Monoclinic Na2SnZrTe4 from first principles

This crystal was modelled from Na2SnZrSe4 (P2/m) by replacing Se by Te.

Method
r2SCAN: meta-GGA DFT (our DFT code), gave the structure
r2SCAN0: hybrid DFT (VASP), at the r2SCAN geometry
PBEsol: plane-wave DFT (our DFT code), relaxed for itself

Computing times, on virtual CPUs of a shared AMD EPYC server
Method | k-points | One run
r2SCAN (our DFT code) | 4×6×4 | 64 s on 1 CPU
r2SCAN (GPAW) | 4×6×4 | not given
PBEsol (our DFT code) | 4×6×4 | 41 s on 1 CPU
mBJ (VASP) | 4×6×4 | not given
OFR2 (VASP) | 4×6×4 | not given
r2SCAN0 (VASP) | 2×4×2 | not given
HSE06 (VASP) | 3×4×3 | not given
One run is the wall time to compute the 8-atom cell from scratch, at fixed geometry with those k-points, plus any analysis of its bands, orbitals and charges, which differs between methods. Semilocal runs correct the energies, forces and stresses of HSE06 (VASP) for a coarse k-mesh, and a single run's time leaves them out.

Spin-orbit coupling is left out of the properties listed below, though the crystal holds Te. r2SCAN0 is a global hybrid on r2SCAN. r2SCAN0 typically makes a semiconductor's gap 0.7 eV too wide.

Properties
Property | Method and value
Band gap (eV) | r2SCAN gives 0.00, r2SCAN0 gives 0.89, PBEsol gives 0.00
Formation energy (eV/atom) | r2SCAN gives −0.916, PBEsol gives −0.754
Volume per atom (Å³) | r2SCAN gives 30.76, PBEsol gives 29.68
Bulk modulus (GPa) | PBEsol gives 32
Shear modulus (GPa) | PBEsol gives 19
Debye temperature from elasticity (K) | PBEsol gives 201

It has no band gap in r2SCAN.

Stability
At 0 K, r2SCAN finds no imaginary vibration at the zone centre.

Structure
The crystal is monoclinic (P2/m). Its primitive cell in JSON:
{"lattice_angstrom": [[7.7762, 0.0, 0.0285], [0.0, 4.3165, 0.0], [-2.4022, 0.0, 7.3224]], "species": ["Na", "Na", "Te", "Te", "Te", "Te", "Zr", "Sn"], "fractional": [[0.0, 0.0, 0.0], [0.0, 0.5, 0.5], [0.2788, 0.0, 0.7723], [0.7212, 0.0, 0.2277], [0.2717, 0.5, 0.2373], [0.7283, 0.5, 0.7627], [0.5, 0.5, 0.0], [0.5, 0.0, 0.5]]}

Na has 6 Te at 3.18 to 3.35 Å; Zr has 6 Te at 2.92 to 2.97 Å; Sn has 6 Te at 3.10 to 3.11 Å.